Relaxed structures: Be2HgZn3S6

Films of Be2HgZn3S6 with (100) faces were cut to different thicknesses. Each has the bulk's composition, and bare surfaces. Indices refer to the conventional cell of the ordered crystal (C2). The in-plane lattice was held at the bulk's, and all atoms relaxed.

Be2HgZn3S6 (C2), relaxed in PBEsol (VASP):
{"group": "C2", "cell": {"a": 11.697, "b": 5.283, "c": 7.424, "beta": 108.01}, "sites": [["Be", "4c", 0.1738, 0.8326, 0.3462], ["Hg", "2a", 0, 0.3408, 0], ["S", "4c", 0.0148, 0.046, 0.2725], ["S", "4c", 0.1748, 0.5772, 0.5712], ["S", "4c", 0.1815, 0.6265, 0.107], ["Zn", "2b", 0, 0.3321, 0.5], ["Zn", "4c", 0.1658, 0.8313, 0.823]]}

Be2HgZn3S6 (C2), relaxed in r2SCAN (VASP):
{"group": "C2", "cell": {"a": 11.765, "b": 5.319, "c": 7.474, "beta": 107.93}, "sites": [["Be", "4c", 0.174, 0.8328, 0.8461], ["Hg", "2b", 0, 0.3407, 0.5], ["S", "4c", 0.0149, 0.0459, 0.7727], ["S", "4c", 0.1746, 0.5774, 0.0719], ["S", "4c", 0.182, 0.6262, 0.6072], ["Zn", "2a", 0, 0.3317, 0], ["Zn", "4c", 0.1654, 0.8315, 0.3239]]}

The (100) surface of Be2HgZn3S6 (C2), 5.6 Å film, relaxed in HSE06 (VASP):
12
Lattice="5.3251 0 0 0 7.4919 0 0 0 17.0447" pbc="T T F"
S 0.707 1.764 6.347
S 0.507 5.809 6.532
Zn 1.537 3.811 6.921
Be 1.545 0.019 6.99
S 3.054 7.472 8.383
Hg 4.695 1.925 8.523
Zn 4.565 5.672 8.522
S 3.054 3.871 8.661
Zn 1.538 0.04 10.124
Be 1.545 3.832 10.055
S 0.507 5.534 10.513
S 0.708 2.087 10.699

The (100) surface of Be2HgZn3S6 (C2), 5.6 Å film, relaxed in PBEsol (VASP):
12
Lattice="5.2842 0 0 0 7.4248 0 0 0 17.0447" pbc="T T F"
S 0.699 1.76 6.331
S 0.486 5.749 6.54
Be 1.53 0.022 7.01
Zn 1.507 3.776 6.968
S 3.047 7.406 8.388
Hg 4.698 1.908 8.523
Zn 4.542 5.622 8.522
S 3.048 3.836 8.657
Be 1.53 3.794 10.034
Zn 1.506 0.04 10.078
S 0.486 5.491 10.504
S 0.7 2.056 10.715

The (100) surface of Be2HgZn3S6 (C2), 5.6 Å film, relaxed in r2SCAN (VASP):
12
Lattice="5.3189 0 0 0 7.4739 0 0 0 17.0447" pbc="T T F"
S 0.718 1.765 6.331
S 0.497 5.776 6.539
Zn 1.526 3.794 6.944
Be 1.542 0.011 6.985
S 3.052 7.447 8.384
Hg 4.708 1.919 8.524
Zn 4.557 5.656 8.521
S 3.052 3.866 8.661
Zn 1.526 0.051 10.1
Be 1.542 3.832 10.061
S 0.497 5.541 10.503
S 0.718 2.078 10.717

The (100) surface of Be2HgZn3S6 (C2), 11.1 Å film, relaxed in HSE06 (VASP):
24
Lattice="5.3251 0 0 0 7.4919 0 0 0 22.6096" pbc="T T F"
S 0.724 1.779 6.274
S 0.451 5.811 6.518
Be 1.477 0.018 7.002
Zn 1.483 3.826 6.973
Hg 4.553 1.944 8.281
S 2.968 7.468 8.385
Zn 4.49 5.688 8.461
S 3 3.903 8.684
Zn 1.818 0.012 10.442
S 0.703 2.081 10.452
Be 1.828 3.877 10.467
S 0.467 5.567 10.465
S 3.13 3.955 12.145
Be 4.491 5.646 12.142
Zn 4.482 2.018 12.169
S 3.366 7.442 12.158
S 0.338 5.62 13.926
Zn 1.828 3.835 14.147
S 0.306 2.055 14.226
Hg 1.89 0.087 14.328
Be 4.139 2.012 15.608
Zn 4.146 5.696 15.637
S 3.114 3.712 16.091
S 3.386 0.251 16.335

The (100) surface of Be2HgZn3S6 (C2), 11.1 Å film, relaxed in PBEsol (VASP):
24
Lattice="5.2842 0 0 0 7.4248 0 0 0 22.6096" pbc="T T F"
S 0.716 1.77 6.278
S 0.427 5.749 6.547
Be 1.456 0.021 7.045
Zn 1.444 3.785 7.033
Hg 4.546 1.93 8.306
S 2.955 7.402 8.418
Zn 4.461 5.638 8.484
S 2.982 3.869 8.699
Zn 1.807 0.01 10.444
S 0.7 2.052 10.466
Be 1.821 3.841 10.471
S 0.466 5.523 10.461
S 3.109 3.913 12.149
Be 4.462 5.594 12.138
S 3.342 7.383 12.144
Zn 4.45 2 12.167
S 0.339 5.568 13.91
Zn 1.818 3.802 14.126
S 0.313 2.036 14.192
Hg 1.903 0.083 14.303
Be 4.097 1.993 15.564
Zn 4.084 5.654 15.576
S 3.069 3.689 16.063
S 3.357 0.243 16.332

The (100) surface of Be2HgZn3S6 (C2), 11.1 Å film, relaxed in r2SCAN (VASP):
24
Lattice="5.3189 0 0 0 7.4739 0 0 0 22.6096" pbc="T T F"
S 0.748 1.774 6.259
S 0.44 5.777 6.532
Be 1.478 0.005 7.007
Zn 1.471 3.807 6.994
Hg 4.559 1.941 8.261
S 2.967 7.44 8.398
Zn 4.487 5.671 8.47
S 2.998 3.895 8.68
Zn 1.817 0.018 10.442
S 0.696 2.065 10.46
Be 1.825 3.862 10.47
S 0.467 5.565 10.458
Be 4.484 5.639 12.14
Zn 4.475 2.011 12.168
S 3.125 3.936 12.153
S 3.355 7.436 12.15
S 0.335 5.604 13.93
Zn 1.824 3.829 14.139
S 0.305 2.06 14.212
Hg 1.896 0.085 14.347
Be 4.133 2.019 15.603
Zn 4.125 5.691 15.615
S 3.095 3.72 16.078
S 3.402 0.251 16.35

The (100) surface of Be2HgZn3S6 (C2), 16.7 Å film, relaxed in HSE06 (VASP):
36
Lattice="5.3251 0 0 0 7.4919 0 0 0 28.1744" pbc="T T F"
S 0.694 1.784 6.257
S 0.429 5.81 6.496
Zn 1.464 3.827 6.949
Be 1.454 0.021 6.968
Hg 4.541 1.949 8.282
S 2.952 7.471 8.341
Zn 4.473 5.689 8.445
S 2.98 3.905 8.663
Zn 1.797 0.018 10.385
Be 1.809 3.879 10.444
S 0.451 5.569 10.449
S 0.682 2.086 10.452
S 3.11 3.962 12.122
Be 4.475 5.636 12.14
S 3.38 7.452 12.074
Zn 4.474 2.043 12.201
S 0.279 5.611 13.926
Hg 1.837 0.103 14.087
Zn 1.801 3.849 14.087
S 0.279 2.087 14.248
Be 4.475 2.064 16.035
Zn 4.474 5.658 15.974
S 3.38 0.248 16.1
S 3.111 3.738 16.053
S 0.452 2.132 17.725
Be 1.809 3.822 17.73
S 0.682 5.615 17.723
Zn 1.798 0.19 17.79
S 2.981 3.799 19.511
Zn 4.475 2.017 19.73
S 2.954 0.234 19.834
Hg 4.542 5.756 19.893
Be 1.455 0.191 21.206
Zn 1.466 3.877 21.226
S 0.43 1.894 21.679
S 0.695 5.921 21.918

The (100) surface of Be2HgZn3S6 (C2), 16.7 Å film, relaxed in PBEsol (VASP):
36
Lattice="5.2842 0 0 0 7.4248 0 0 0 28.1744" pbc="T T F"
S 0.685 1.779 6.283
S 0.404 5.752 6.548
Be 1.431 0.027 7.034
Zn 1.424 3.79 7.035
Hg 4.533 1.936 8.329
S 2.938 7.407 8.395
Zn 4.443 5.641 8.49
S 2.962 3.874 8.702
Zn 1.787 0.016 10.411
S 0.679 2.058 10.488
Be 1.799 3.845 10.47
S 0.449 5.526 10.47
S 3.088 3.92 12.146
S 3.357 7.394 12.083
Zn 4.438 2.024 12.215
Be 4.443 5.585 12.158
S 0.28 5.555 13.937
Hg 1.831 0.102 14.087
Zn 1.793 3.814 14.087
S 0.279 2.074 14.237
Be 4.443 2.045 16.017
S 3.088 3.711 16.028
Zn 4.438 5.608 15.959
S 3.357 0.237 16.092
S 0.45 2.105 17.704
Be 1.799 3.786 17.704
S 0.678 5.573 17.686
Zn 1.787 0.189 17.764
S 2.962 3.761 19.472
Zn 4.444 1.997 19.684
S 2.939 0.23 19.779
Hg 4.532 5.7 19.846
Be 1.431 0.185 21.14
Zn 1.424 3.847 21.139
S 0.404 1.885 21.626
S 0.685 5.858 21.892

The (100) surface of Be2HgZn3S6 (C2), 16.7 Å film, relaxed in r2SCAN (VASP):
36
Lattice="5.3189 0 0 0 7.4739 0 0 0 28.1744" pbc="T T F"
S 0.711 1.777 6.246
S 0.42 5.773 6.513
Be 1.454 0.007 6.973
Zn 1.453 3.803 6.977
Hg 4.553 1.943 8.279
S 2.95 7.444 8.354
Zn 4.468 5.673 8.454
S 2.979 3.897 8.665
Zn 1.792 0.02 10.384
S 0.45 5.564 10.445
S 0.678 2.069 10.47
Be 1.808 3.865 10.45
S 3.104 3.942 12.136
Be 4.469 5.625 12.144
S 3.374 7.444 12.062
Zn 4.465 2.035 12.205
S 0.276 5.593 13.936
Hg 1.842 0.103 14.088
Zn 1.794 3.839 14.088
S 0.276 2.089 14.239
Be 4.468 2.059 16.031
S 3.105 3.743 16.038
Zn 4.464 5.653 15.968
S 3.372 0.241 16.114
S 0.45 2.121 17.73
Be 1.807 3.82 17.723
S 0.678 5.616 17.704
Zn 1.792 0.192 17.795
S 2.977 3.791 19.509
Zn 4.467 2.02 19.719
S 2.952 0.243 19.822
Hg 4.553 5.743 19.894
Be 1.454 0.198 21.201
Zn 1.453 3.871 21.199
S 0.417 1.904 21.661
S 0.713 5.9 21.927
